Relaxed structures: GaBiS2

In GaBiS2, every S atom was replaced by O, Se or Te. Each began in the structure of GaBiS2, and the atoms and the lattice relaxed within its symmetry.

GaBiS2 (started in C2/c), relaxed in r2SCAN (VASP):
{"group": "P-1", "cell": {"a": 3.55, "b": 6.211, "c": 8.488, "alpha": 82.35, "beta": 77.99, "gamma": 89.99}, "sites": [["Bi", "2i", 0.1936, 0.2501, 0.0001], ["Ga", "1f", 0.5, 0, 0.5], ["Ga", "1g", 0, 0.5, 0.5], ["S", "2i", 0.0716, 0.1958, 0.3382], ["S", "2i", 0.4105, 0.3042, 0.6618]]}

GaBiS2 (C2/c), relaxed in LDA (SIESTA):
{"group": "C2/c", "cell": {"a": 16.544, "b": 3.518, "c": 6.144, "beta": 98.09}, "sites": [["Bi", "4e", 0, 0.1977, 0.25], ["Ga", "4c", 0.25, 0.25, 0], ["S", "8f", 0.1684, 0.2428, 0.3023]]}

GaBiO2 (C2/m), relaxed in PBEsol (VASP):
{"group": "C2/m", "cell": {"a": 5.472, "b": 3.134, "c": 6.972, "beta": 105.08}, "sites": [["Bi", "2b", 0, 0.5, 0], ["Ga", "2c", 0, 0, 0.5], ["O", "4i", 0.118, 0.5, 0.3551]]}

GaBiO2 (started in C2/m), relaxed in r2SCAN (VASP):
{"group": "P-1", "cell": {"a": 3.132, "b": 3.16, "c": 6.989, "alpha": 76.97, "beta": 77.09, "gamma": 60.29}, "sites": [["Bi", "1c", 0, 0.5, 0], ["Ga", "1f", 0.5, 0, 0.5], ["O", "2i", 0.118, 0.6203, 0.6441]]}

GaBiSe2 (started in C2/c), unstable to distortion according to a learned potential, relaxed in r2SCAN (VASP):
{"group": "P-1", "cell": {"a": 3.692, "b": 6.497, "c": 8.893, "alpha": 82.28, "beta": 78.06, "gamma": 89.98}, "sites": [["Bi", "2i", 0.167, 0.75, 0], ["Ga", "1b", 0, 0, 0.5], ["Ga", "1h", 0.5, 0.5, 0.5], ["Se", "2i", 0.0702, 0.6971, 0.3346], ["Se", "2i", 0.4053, 0.8028, 0.6654]]}

GaBiTe2 (P-1), unstable to distortion according to a learned potential, relaxed in r2SCAN (VASP):
{"group": "P-1", "cell": {"a": 4.151, "b": 7.593, "c": 8.389, "alpha": 100.0, "beta": 103.62, "gamma": 96.81}, "sites": [["Bi", "2i", 0.1607, 0.1997, 0.0063], ["Ga", "1b", 0, 0, 0.5], ["Ga", "1h", 0.5, 0.5, 0.5], ["Te", "2i", 0.1376, 0.7236, 0.6984], ["Te", "2i", 0.4099, 0.7746, 0.2894]]}

GaBiTe2 (P-1), unstable to distortion according to a learned potential, relaxed in LDA (SIESTA):
{"group": "P-1", "cell": {"a": 4.066, "b": 7.326, "c": 8.368, "alpha": 101.25, "beta": 102.75, "gamma": 96.55}, "sites": [["Bi", "2i", 0.183, 0.2037, 0.0031], ["Ga", "1b", 0, 0, 0.5], ["Ga", "1h", 0.5, 0.5, 0.5], ["Te", "2i", 0.1391, 0.7285, 0.6986], ["Te", "2i", 0.3999, 0.764, 0.2859]]}

GaBiSe2 (P-1), held on the lattice of GaBiS2, relaxed in PBEsol (VASP):
{"group": "P-1", "cell": {"a": 3.532, "b": 6.147, "c": 8.447, "alpha": 97.74, "beta": 102.06, "gamma": 90.1}, "sites": [["Bi", "2i", 0.1782, 0.2501, 0], ["Ga", "1f", 0.5, 0, 0.5], ["Ga", "1g", 0, 0.5, 0.5], ["Se", "2i", 0.0819, 0.1999, 0.6705], ["Se", "2i", 0.4107, 0.3001, 0.3295]]}

GaBiSe2 (P-1), held on the lattice of GaBiS2, relaxed in r2SCAN (VASP):
{"group": "P-1", "cell": {"a": 3.55, "b": 6.212, "c": 8.485, "alpha": 97.66, "beta": 101.98, "gamma": 90.0}, "sites": [["Bi", "2i", 0.1689, 0.25, 0], ["Ga", "1f", 0.5, 0, 0.5], ["Ga", "1g", 0, 0.5, 0.5], ["Se", "2i", 0.0786, 0.1992, 0.6692], ["Se", "2i", 0.4111, 0.3008, 0.3308]]}
